Relaxed structures: Sr2HfZrO6

One point defect at a time was put into Sr2HfZrO6: Zr vacancy; Hf vacancy; Zr-on-Hf antisite. The perfect cell has 40 atoms. Its lattice was held, and the atoms relaxed.

A neutral Hf vacancy in Sr2HfZrO6 (P4/mbm), 40-atom cell, spin-polarized, relaxed in PBE (VASP):
{"group": "I4/m", "cell": {"a": 8.198, "c": 16.73}, "sites": [["Hf", "2a", 0, 0, 0], ["Hf", "4c", 0, 0.5, 0], ["O", "4e", 0, 0, 0.1222], ["O", "4e", 0, 0, 0.3678], ["O", "8g", 0, 0.5, 0.1245], ["O", "8h", 0.0421, 0.2587, 0.5], ["O", "8h", 0.0503, 0.2497, 0], ["O", "16i", 0.0593, 0.7493, 0.2488], ["Sr", "16i", 0.2297, 0.7639, 0.3811], ["Zr", "4d", 0, 0.5, 0.25], ["Zr", "4e", 0, 0, 0.2442]]}

A neutral Zr-on-Hf antisite in Sr2HfZrO6 (P4/mbm), 40-atom cell, relaxed in PBE (VASP):
{"group": "I4/m", "cell": {"a": 8.198, "c": 16.73}, "sites": [["Hf", "2a", 0, 0, 0], ["Hf", "4c", 0, 0.5, 0], ["O", "4e", 0, 0, 0.1241], ["O", "4e", 0, 0, 0.3749], ["O", "8g", 0, 0.5, 0.1243], ["O", "8h", 0.0521, 0.2499, 0], ["O", "8h", 0.0533, 0.2513, 0.5], ["O", "16i", 0.0581, 0.75, 0.2497], ["Sr", "16i", 0.2496, 0.2497, 0.1244], ["Zr", "2b", 0, 0, 0.5], ["Zr", "4d", 0, 0.5, 0.25], ["Zr", "4e", 0, 0, 0.2497]]}
